AuGaTe2 (C2/m)

This crystal was derived from AuInS2 (C2/m; itself made from MnS by substitution) by replacing In by Ga, then replacing S by Te.

How was it computed?
The geometry is from PBE (VASP, 450 eV cutoff) under symmetry constraints. Values from the machine-learned potential PET-MAD-S 1.6 follow a separate relaxation.

Computing times, on virtual CPUs of a shared server
Method | k-points | One run
PBE (VASP) | 12×12×6 | 3.2 min on 1 CPU
PET-MAD-S 1.6 | n/a | under 1 s on 1 CPU
One run is the wall time to compute the 4-atom cell from scratch, at fixed geometry with those k-points, plus any analysis of its bands, orbitals and charges, which differs between methods.

A machine-learned potential finds that this structure, once disturbed, distorts and gains at least 80 meV per atom. The relaxed crystal lies within 0.1 Å of the higher symmetry R-3m. In a test of crystals so near a higher symmetry, about one in twenty had stopped over 1 meV per atom short of its minimum. The density of states is a broadened average over interpolated bands, and can be 20% or more from the value at the Fermi level itself. The Fermi velocity is from interpolated bands, which at times puts it 10 to 20% too low.

Where are the atoms?
The crystal is monoclinic (C2/m). Its primitive cell in JSON:
{"lattice_angstrom": [[3.6038, -2.0779, 0.0016], [3.6038, 2.0779, 0.0016], [-2.3861, 0.0, 6.6683]], "species": ["Te", "Te", "Ga", "Au"], "fractional": [[0.7514, 0.7514, 0.2538], [0.2486, 0.2486, 0.7462], [0.0, 0.0, 0.0], [0.5, 0.5, 0.5]]}

What does the calculation predict?
Property | PBE | PET-MAD-S 1.6
Formation energy (eV/atom) | −0.122 | −0.111
Volume per atom (Å³) | 24.97 | 25.89
Bulk modulus (GPa) | n/a | 41
Density of states at E_F (states/eV per atom) | 0.54 | n/a
Mean Fermi velocity (10⁵ m/s) | 8.1 | n/a

It has no band gap in PBE.

What is known of its stability?
At 0 K, PET-MAD-S 1.6 finds no imaginary vibration in a supercell of 16 atoms.